Ir3TiAl4 (P2/m)

This crystal was built from Co3CuAl4 (P2/m; itself made from Al by substitution) by replacing Co by Ir, then replacing Cu by Ti.

Structure relaxed by r2SCAN in the program VASP. Also run on that structure: RPA@r2SCAN (VASP). Relaxed separately: PBEsol (VASP).

Computing times, on virtual CPUs of a shared Intel Xeon server
Method | k-points | One run
r2SCAN (VASP) | 10×14×5 | not given
PBEsol (VASP) | 10×14×5 | not given
RPA@r2SCAN (VASP) | n/a | not given
PBEsol+DMFT (w2dynamics) | 12×8×4 | 8 min on 8 CPUs
One run is the wall time to compute the 8-atom cell from scratch, at fixed geometry with those k-points, plus any analysis of its bands, orbitals and charges, which differs between methods. The RPA's time for a cell covers about twenty starts of its program, on the primitive cell and several k-meshes, which count as one run. DMFT's k-points and times are for primitive cells, which can have fewer atoms, and one run covers its bands and all the iterations of its loop.

To within 0.02 Å, the relaxed crystal has the higher symmetry Pmmm. In a test of crystals so near a higher symmetry, about one in twenty had stopped over 1 meV per atom short of its minimum. The RPA's numerical error is about 5 meV per atom in a crystal with a clear gap and 15 in one without, or at times three times that, so it doesn't resolve smaller differences. Optical values are for the mean permittivity over polarisations, from direct transitions, broadened by 0.1 eV or more, and lack excitons, local fields and phonons. They have a k-mesh of their own (14×20×8), which can leave them a few per cent off. Free electrons have Gaussian fillings of 0.2 eV here, and an assumed damping of 0.1 eV. In tests on known metals, the reflectance of orange or red light was typically 5 points off, but up to 30 in coloured ones such as copper and gold. In tests on known crystals, the index and extinction at 193 nm were typically 0.1 off, and at times 0.6. The density of states is a broadened average over interpolated bands, and can be 20% or more from the value at the Fermi level itself.

Monoclinic, P2/m (No. 10), with a = 4.259 Å, b = 2.981 Å, c = 8.897 Å, β = 90.0°
Al 2m (0.000, 0, 0.737), 1b (0, 1/2, 0), 1g (1/2, 0, 1/2)
Ir 1f (0, 1/2, 1/2), 2n (0.500, 1/2, 0.257)
Ti 1d (1/2, 0, 0)

Property | r2SCAN | PBEsol | RPA@r2SCAN
Formation energy (eV/atom) | −0.828 | −0.737 | −0.751
Volume per atom (Å³) | 14.12 | 14.03 | n/a
Reflectance at 589 nm (%) | 55.8 | 56.0 | n/a
Refractive index at 589 nm | 3.97 | 3.52 | n/a
Extinction coefficient at 193 nm | 1.99 | 2.00 | n/a
Density of states at E_F (states/eV per atom) | 0.42 | 0.45 | n/a

It has no band gap in r2SCAN, and the states at the Fermi level are mainly Ti d and Ir d. The machine-learned potential PET-MAD-S 1.6 has no result, as it relaxes the crystal to another structure. Dynamical mean-field theory (PBEsol+DMFT in w2dynamics; U = 3.7 eV and J = 0.57 eV on Ti d) describes the paramagnet at 600 K. Such results depend on U and J. The paramagnet is a Fermi liquid. It has a mass enhancement of 1.1 and no large unscreened d moment.